Relaxed structures: Ga3NPAs

Biaxial strain was applied to Ga3NPAs in the (001) plane. Positive strain is tensile. Indices refer to the conventional cell of the ordered crystal (Cm). The atoms and the rest of the lattice relaxed, so that the only stress is the imposed one.

Ga3NPAs (Cm), -0.5% biaxial strain in the (001) plane, relaxed in PBEsol (VASP):
{"group": "Cm", "cell": {"a": 12.162, "b": 3.656, "c": 10.344, "beta": 114.84}, "sites": [["As", "2a", 0.1693, 0, 0.7061], ["As", "2a", 0.4971, 0, 0.8725], ["Ga", "2a", 0.1858, 0.5, 0.3556], ["Ga", "2a", 0.1937, 0.5, 0.8652], ["Ga", "2a", 0.3328, 0, 0.145], ["Ga", "2a", 0.3337, 0, 0.6333], ["Ga", "2a", 0.4757, 0.5, 0.4965], ["Ga", "2a", 0.4794, 0.5, 0.0115], ["N", "2a", 0.3319, 0.5, 0.5352], ["N", "2a", 0.3345, 0.5, 0.0487], ["P", "2a", 0.1691, 0, 0.21], ["P", "2a", 0.4969, 0, 0.3704]]}

Ga3NPAs (Cm), +0.5% biaxial strain in the (001) plane, relaxed in PBEsol (VASP):
{"group": "Cm", "cell": {"a": 12.284, "b": 3.693, "c": 10.266, "beta": 114.94}, "sites": [["As", "2a", 0.0022, 0.5, 0.1267], ["As", "2a", 0.3306, 0.5, 0.2941], ["Ga", "2a", 0.0215, 0, 0.9888], ["Ga", "2a", 0.025, 0, 0.5038], ["Ga", "2a", 0.1662, 0.5, 0.3666], ["Ga", "2a", 0.1673, 0.5, 0.8548], ["Ga", "2a", 0.3065, 0, 0.1352], ["Ga", "2a", 0.3143, 0, 0.6447], ["N", "2a", 0.1653, 0, 0.9513], ["N", "2a", 0.1678, 0, 0.4648], ["P", "2a", 0.0026, 0.5, 0.629], ["P", "2a", 0.3309, 0.5, 0.7902]]}

Ga3NPAs (Cm), +1% biaxial strain in the (001) plane, relaxed in PBEsol (VASP):
{"group": "Cm", "cell": {"a": 12.345, "b": 3.711, "c": 10.227, "beta": 114.98}, "sites": [["As", "2a", 0.0018, 0.5, 0.1263], ["As", "2a", 0.3305, 0.5, 0.2942], ["Ga", "2a", 0.0219, 0, 0.989], ["Ga", "2a", 0.0253, 0, 0.504], ["Ga", "2a", 0.1662, 0.5, 0.3665], ["Ga", "2a", 0.1673, 0.5, 0.8548], ["Ga", "2a", 0.3066, 0, 0.1353], ["Ga", "2a", 0.3143, 0, 0.6448], ["N", "2a", 0.1652, 0, 0.9512], ["N", "2a", 0.1676, 0, 0.4648], ["P", "2a", 0.0023, 0.5, 0.6288], ["P", "2a", 0.331, 0.5, 0.7903]]}

Ga3NPAs (Cm), +1% biaxial strain in the (001) plane, other dimensions held, relaxed in PBEsol (VASP):
{"group": "Cm", "cell": {"a": 12.345, "b": 3.711, "c": 10.323, "beta": 115.11}, "sites": [["As", "2a", 0.002, 0.5, 0.1263], ["As", "2a", 0.3305, 0.5, 0.2939], ["Ga", "2a", 0.0216, 0, 0.989], ["Ga", "2a", 0.0252, 0, 0.504], ["Ga", "2a", 0.1662, 0.5, 0.3664], ["Ga", "2a", 0.1673, 0.5, 0.8547], ["Ga", "2a", 0.3065, 0, 0.1353], ["Ga", "2a", 0.3143, 0, 0.6448], ["N", "2a", 0.1652, 0, 0.9516], ["N", "2a", 0.1677, 0, 0.4651], ["P", "2a", 0.0025, 0.5, 0.6288], ["P", "2a", 0.3309, 0.5, 0.7901]]}
